Relaxed structures from a DFT study of Cd on Si's site in SiC (F-43m)

They can include metastable forms, forms that only their symmetry keeps from distorting, and reference structures, such as a clean host or a free molecule. Many lattices were held, and may come from another functional.

A supercell with the defect (32 C, 1 Cd and 31 Si atoms, charge -2), relaxed in r2SCAN:
64
Lattice="0 8.7081 0 -8.7081 0 0 0 0 8.7081" pbc="T T T"
Si -4.354 0 0
Cd 0 0.001 -0.001
Si -6.521 2.188 0.027
Si -4.354 4.354 0
Si 0 4.354 0
Si -2.187 6.521 0.027
C -3.265 1.09 1.089
C -5.42 3.288 1.087
C -1.089 3.265 1.089
C -7.619 5.444 1.089
C -3.288 5.42 1.087
C -5.443 7.619 1.089
C -7.468 1.241 1.24
C -1.24 7.468 1.24
Si -6.521 0.028 2.187
Si -8.681 2.188 2.187
Si -4.354 2.177 2.176
Si -6.532 4.355 2.176
Si -2.176 4.354 2.176
Si -4.354 6.532 2.176
Si -0.027 6.521 2.187
Si -2.187 8.681 2.187
C -5.42 1.088 3.288
C -1.089 1.09 3.265
C -7.62 3.288 3.288
C -3.266 3.266 3.266
C -5.442 5.443 3.266
C -1.088 5.42 3.288
C -7.619 7.619 3.265
C -3.288 7.621 3.288
Si -4.354 0 4.354
Si 0 0 4.354
Si -6.532 2.177 4.354
Si -2.176 2.177 4.353
Si -4.354 4.354 4.354
Si 0 4.354 4.354
Si -6.532 6.532 4.353
Si -2.176 6.532 4.354
C -7.619 1.09 5.443
C -3.288 1.088 5.42
C -5.442 3.266 5.442
C -1.088 3.288 5.42
C -7.62 5.42 5.42
C -3.266 5.443 5.442
C -5.42 7.621 5.42
C -1.089 7.619 5.443
Si -2.187 0.028 6.52
Si -4.354 2.177 6.531
Si -0.027 2.188 6.52
Si -6.532 4.354 6.531
Si -2.176 4.355 6.531
Si -8.681 6.521 6.52
Si -4.354 6.532 6.531
Si -6.521 8.681 6.52
C -1.24 1.241 7.467
C -7.468 7.468 7.467
C -5.443 1.09 7.619
C -7.619 3.265 7.619
C -3.288 3.288 7.62
C -5.42 5.42 7.62
C -1.089 5.444 7.619
C -3.265 7.619 7.619
Si -2.187 2.188 8.68
Si -6.521 6.521 8.68

A supercell with the defect (108 C, 1 Cd and 107 Si atoms, charge -2), relaxed in r2SCAN:
216
Lattice="0 13.0622 0 -13.0622 0 0 0 0 13.0622" pbc="T T T"
Si -8.717 0 0
Si -4.345 0 0
Cd -0.001 -0.001 0.001
Si -10.873 2.19 0.028
Si -6.531 2.177 0
Si 0 4.345 0
Si -8.696 4.366 0.003
Si -10.885 6.531 0
Si -6.531 6.531 0
Si -2.177 6.531 0
Si -4.366 8.696 0.003
Si 0 8.717 0
Si -6.531 10.885 0
Si -2.19 10.872 0.027
C -7.619 1.09 1.09
C -3.267 1.09 1.089
C -9.762 3.3 1.089
C -5.446 3.269 1.091
C -1.09 3.266 1.09
C -11.973 5.443 1.09
C -3.269 5.445 1.091
C -7.611 5.452 1.09
C -9.793 7.617 1.091
C -5.452 7.611 1.09
C -1.09 7.619 1.09
C -11.973 9.796 1.089
C -7.617 9.793 1.091
C -3.3 9.762 1.089
C -9.796 11.973 1.09
C -5.443 11.972 1.09
C -11.816 1.246 1.246
C -1.247 11.815 1.247
Si -10.872 0.028 2.19
Si -6.531 0 2.177
Si -13.034 2.19 2.19
Si -8.707 2.182 2.182
Si -4.349 2.173 2.172
Si -2.172 4.349 2.172
Si -10.88 4.355 2.182
Si -6.53 4.356 2.178
Si -8.707 6.532 2.178
Si -4.355 6.531 2.178
Si 0 6.531 2.177
Si -10.889 8.713 2.172
Si -6.531 8.707 2.178
Si -2.182 8.707 2.182
Si -8.713 10.89 2.172
Si -4.355 10.881 2.182
Si -0.027 10.872 2.19
Si -2.19 13.035 2.19
C -9.762 1.089 3.301
C -5.445 1.091 3.269
C -1.089 1.09 3.267
C -11.973 3.3 3.301
C -7.615 3.271 3.271
C -3.267 3.266 3.267
C -9.791 5.448 3.271
C -5.443 5.443 3.268
C -1.091 5.445 3.269
C -11.971 7.617 3.269
C -7.619 7.619 3.268
C -3.271 7.615 3.271
C -9.796 9.796 3.267
C -5.447 9.791 3.271
C -1.089 9.762 3.3
C -11.973 11.973 3.267
C -7.617 11.971 3.269
C -3.3 11.973 3.3
Si 0 0 4.345
Si -2.172 2.173 4.349
Si -10.889 10.89 4.349
Si -8.696 0.003 4.366
Si -10.88 2.182 4.355
Si -6.53 2.179 4.355
Si -13.059 4.367 4.366
Si -8.707 4.355 4.355
Si -4.353 4.353 4.353
Si -10.884 6.532 4.355
Si -6.531 6.531 4.354
Si -2.178 6.531 4.355
Si -8.709 8.71 4.353
Si -4.355 8.707 4.355
Si -0.003 8.696 4.366
Si -6.531 10.884 4.355
Si -2.182 10.881 4.355
Si -4.366 13.059 4.366
C -11.973 1.09 5.443
C -3.269 1.091 5.445
C -9.791 3.271 5.448
C -5.443 3.268 5.443
C -1.091 3.269 5.446
C -7.618 5.444 5.444
C -3.268 5.443 5.443
C -9.794 7.619 5.443
C -5.444 7.618 5.444
C -11.971 9.793 5.445
C -7.619 9.794 5.443
C -3.271 9.791 5.447
C -9.793 11.971 5.446
C -1.09 11.972 5.443
C -7.611 1.09 5.452
C -11.972 5.452 5.452
C -1.09 7.611 5.452
C -5.452 11.972 5.452
Si -10.885 0 6.531
Si -6.531 0 6.531
Si -2.177 0 6.531
Si -8.707 2.178 6.532
Si -4.355 2.179 6.53
Si 0 2.177 6.531
Si -10.884 4.355 6.532
Si -6.531 4.355 6.531
Si -2.178 4.356 6.53
Si -8.708 6.531 6.531
Si -4.354 6.531 6.531
Si 0 6.531 6.531
Si -10.884 8.707 6.53
Si -6.531 8.708 6.531
Si -2.178 8.707 6.531
Si -8.707 10.884 6.53
Si -4.355 10.884 6.531
Si 0 10.885 6.531
C -9.793 1.091 7.617
C -5.452 1.09 7.611
C -1.09 1.09 7.619
C -11.972 3.269 7.617
C -7.62 3.268 7.62
C -3.271 3.271 7.615
C -9.794 5.443 7.62
C -5.444 5.444 7.618
C -1.09 5.452 7.611
C -11.972 7.61 7.611
C -7.618 7.618 7.618
C -3.268 7.619 7.619
C -9.791 9.791 7.615
C -5.443 9.794 7.619
C -1.091 9.793 7.617
C -11.973 11.972 7.619
C -7.611 11.972 7.611
C -3.269 11.971 7.617
Si -4.366 0.003 8.696
Si 0 0 8.717
Si -10.89 2.173 8.713
Si -6.532 2.178 8.707
Si -2.182 2.182 8.707
Si -8.709 4.353 8.709
Si -4.355 4.355 8.707
Si -0.003 4.366 8.696
Si -10.884 6.53 8.707
Si -6.531 6.531 8.708
Si -2.178 6.532 8.707
Si -13.059 8.696 8.696
Si -8.707 8.707 8.707
Si -4.353 8.71 8.709
Si -10.88 10.88 8.707
Si -6.53 10.884 8.707
Si -2.172 10.89 8.713
Si -8.696 13.059 8.696
C -11.973 1.089 9.796
C -7.617 1.091 9.793
C -3.301 1.089 9.762
C -9.796 3.266 9.796
C -5.448 3.271 9.791
C -1.089 3.3 9.762
C -11.972 5.445 9.793
C -7.62 5.443 9.794
C -3.271 5.448 9.791
C -9.791 7.614 9.791
C -5.443 7.619 9.794
C -1.091 7.617 9.793
C -11.973 9.762 9.762
C -7.615 9.791 9.791
C -3.267 9.796 9.796
C -9.762 11.973 9.762
C -5.446 11.971 9.793
C -1.09 11.973 9.796
Si -6.531 0 10.885
Si -2.19 0.028 10.872
Si -8.713 2.173 10.89
Si -4.355 2.182 10.88
Si -0.028 2.19 10.873
Si -10.89 4.349 10.89
Si -6.532 4.355 10.884
Si -2.182 4.355 10.88
Si -8.707 6.53 10.884
Si -4.355 6.532 10.884
Si 0 6.531 10.885
Si -10.88 8.707 10.88
Si -6.53 8.707 10.884
Si -2.172 8.713 10.889
Si -13.034 10.872 10.872
Si -8.707 10.88 10.88
Si -4.349 10.89 10.889
Si -10.873 13.035 10.873
C -1.246 1.246 11.816
C -11.816 11.816 11.816
C -9.796 1.089 11.973
C -5.443 1.09 11.973
C -11.973 3.266 11.973
C -7.617 3.269 11.972
C -3.301 3.3 11.973
C -9.793 5.445 11.972
C -1.09 5.443 11.973
C -5.452 5.452 11.972
C -11.973 7.619 11.973
C -7.611 7.61 11.972
C -3.269 7.617 11.971
C -9.762 9.762 11.973
C -5.445 9.793 11.971
C -1.089 9.796 11.973
C -7.619 11.972 11.973
C -3.267 11.973 11.973
Si -2.19 2.19 13.034
Si -10.872 10.872 13.034
Si -4.366 4.367 13.059
Si -8.696 8.696 13.059

A supercell with the defect (32 C, 1 Cd and 31 Si atoms, charge -2), relaxed in HSE06 with r2SCAN's correction to the forces for the k-mesh:
64
Lattice="0 8.6873 0 -8.6873 0 0 0 0 8.6873" pbc="T T T"
Si -6.504 2.184 0.026
Si -2.182 6.506 0.025
C -3.258 1.086 1.088
C -5.408 3.279 1.086
C -1.088 3.256 1.088
C -7.602 5.429 1.088
C -3.281 5.406 1.086
C -5.431 7.6 1.088
C -7.451 1.236 1.238
C -1.238 7.449 1.238
Si -6.504 0.027 2.182
Si -8.66 2.184 2.182
Si -4.343 2.172 2.17
Si -6.515 4.344 2.17
Si -2.17 4.345 2.17
Si -4.343 6.517 2.17
Si -0.025 6.506 2.182
Si -2.182 8.662 2.182
C -5.408 1.084 3.281
C -1.088 1.086 3.258
C -7.603 3.279 3.281
C -3.259 3.257 3.259
C -5.43 5.428 3.259
C -1.086 5.406 3.281
C -7.602 7.6 3.258
C -3.281 7.601 3.281
Si -8.686 0.001 4.343
Si -4.343 0.001 4.343
Si -6.515 2.172 4.343
Si -2.17 2.172 4.343
Si -8.686 4.345 4.343
Si -4.343 4.345 4.343
Si -6.515 6.517 4.343
Si -2.17 6.517 4.343
C -7.601 1.086 5.431
C -3.281 1.084 5.408
C -5.43 3.257 5.43
C -1.086 3.279 5.408
C -7.603 5.406 5.408
C -3.259 5.428 5.43
C -5.408 7.601 5.408
C -1.088 7.6 5.431
Si -2.182 0.027 6.504
Si -4.343 2.172 6.515
Si -0.025 2.184 6.504
Si -6.515 4.345 6.515
Si -2.17 4.344 6.515
Si -8.66 6.506 6.504
Si -4.343 6.517 6.515
Si -6.504 8.662 6.504
C -1.238 1.236 7.451
C -7.451 7.449 7.451
C -5.431 1.086 7.601
C -7.601 3.257 7.601
C -3.281 3.279 7.603
C -5.408 5.406 7.603
C -1.088 5.429 7.602
C -3.258 7.6 7.602
Cd -8.686 0.001 8.686
Si -4.343 0.001 8.686
Si -2.182 2.184 8.66
Si -8.686 4.345 8.686
Si -4.343 4.345 8.686
Si -6.504 6.506 8.66

A supercell with the defect (32 C, 1 Cd and 31 Si atoms, charge -2), relaxed in PBEsol with r2SCAN's correction to the forces for the k-mesh:
64
Lattice="0 8.7165 0 -8.7165 0 0 0 0 8.7165" pbc="T T T"
Si -4.357 0.001 -0.001
Si -6.526 2.19 0.023
Si -4.357 4.359 0
Si 0.001 4.359 -0.001
Si -2.188 6.528 0.023
C -3.269 1.09 1.092
C -5.427 3.289 1.089
C -1.092 3.267 1.092
C -7.627 5.447 1.092
C -3.291 5.426 1.089
C -5.449 7.625 1.092
C -7.481 1.236 1.237
C -1.237 7.479 1.237
Si -6.526 0.025 2.189
Si -8.691 2.19 2.189
Si -4.358 2.179 2.177
Si -6.537 4.358 2.177
Si -2.177 4.36 2.177
Si -4.356 6.539 2.177
Si -0.023 6.528 2.188
Si -2.188 8.694 2.188
C -5.427 1.087 3.291
C -1.092 1.09 3.269
C -7.629 3.289 3.291
C -3.27 3.268 3.27
C -5.448 5.446 3.27
C -1.089 5.426 3.291
C -7.627 7.625 3.269
C -3.291 7.627 3.291
Si -4.357 0 4.357
Si 0.001 0.001 4.357
Si -6.537 2.179 4.357
Si -2.177 2.179 4.358
Si -4.357 4.359 4.357
Si 0 4.359 4.357
Si -6.537 6.539 4.358
Si -2.177 6.539 4.356
C -7.627 1.09 5.449
C -3.291 1.087 5.427
C -5.449 3.268 5.449
C -1.089 3.289 5.427
C -7.629 5.425 5.427
C -3.27 5.446 5.448
C -5.427 7.627 5.427
C -1.092 7.625 5.449
Si -2.189 0.025 6.526
Si -4.357 2.179 6.537
Si -0.023 2.19 6.526
Si -6.537 4.36 6.537
Si -2.177 4.358 6.537
Si -8.691 6.528 6.526
Si -4.358 6.539 6.537
Si -6.526 8.694 6.526
C -1.238 1.236 7.481
C -7.481 7.479 7.481
C -5.449 1.09 7.627
C -7.627 3.267 7.627
C -3.291 3.289 7.629
C -5.427 5.425 7.629
C -1.092 5.447 7.627
C -3.269 7.625 7.627
Cd 0.001 0.001 8.715
Si -2.189 2.19 8.691
Si -6.526 6.528 8.691
